Relaxed structures: Ti4Ir2Si3Ge

The Ge and Si atoms of Ti4Ir2Si3Ge were arranged in different patterns on the sites that they share. All patterns used one cell of 20 atoms with 8 of these sites, and the atoms and the lattice relaxed.

Ti4Ir2Si3Ge (Imma), relaxed in PBEsol:
{"group": "Imma", "cell": {"a": 7.751, "b": 8.711, "c": 8.644}, "sites": [["Ge", "4e", 0, 0.25, 0.8824], ["Ir", "4a", 0, 0, 0], ["Ir", "4b", 0, 0, 0.5], ["Si", "4e", 0, 0.25, 0.6059], ["Si", "8h", 0, 0.1135, 0.2503], ["Ti", "8g", 0.25, 0.0834, 0.75], ["Ti", "8i", 0.2473, 0.25, 0.0879]]}

Ti4Ir2Si3Ge (Cm), relaxed in PBEsol:
{"group": "Cm", "cell": {"a": 12.272, "b": 7.752, "c": 8.677, "beta": 134.99}, "sites": [["Ge", "2a", 0.0001, 0.5, 0.3617], ["Ge", "2a", 0.1352, 0.5, 0.1331], ["Ir", "2a", 0.2444, 0, 0.9909], ["Ir", "2a", 0.2492, 0, 0.4964], ["Ir", "2a", 0.2528, 0.5, 0.9954], ["Ir", "2a", 0.2579, 0.5, 0.509], ["Si", "2a", 0.0002, 0, 0.3603], ["Si", "2a", 0.0003, 0, 0.6321], ["Si", "2a", 0.1384, 0, 0.1364], ["Si", "2a", 0.3581, 0, 0.8558], ["Si", "2a", 0.3656, 0.5, 0.8635], ["Si", "2a", 0.5, 0, 0.6401], ["Ti", "4b", 0.1648, 0.2507, 0.664], ["Ti", "4b", 0.3368, 0.2515, 0.3359], ["Ti", "4b", 0.4987, 0.2516, 0.1599], ["Ti", "4b", 0.4987, 0.2531, 0.8316]]}

Ti4Ir2Si3Ge (Immm), relaxed in PBEsol:
{"group": "Immm", "cell": {"a": 7.75, "b": 8.648, "c": 8.712}, "sites": [["Ge", "4g", 0, 0.141, 0], ["Ir", "8l", 0, 0.2524, 0.2562], ["Si", "4h", 0, 0.3643, 0.5], ["Si", "4i", 0, 0, 0.3627], ["Si", "4j", 0, 0.5, 0.1363], ["Ti", "8m", 0.2477, 0.5, 0.3339], ["Ti", "8n", 0.2481, 0.1619, 0.5]]}
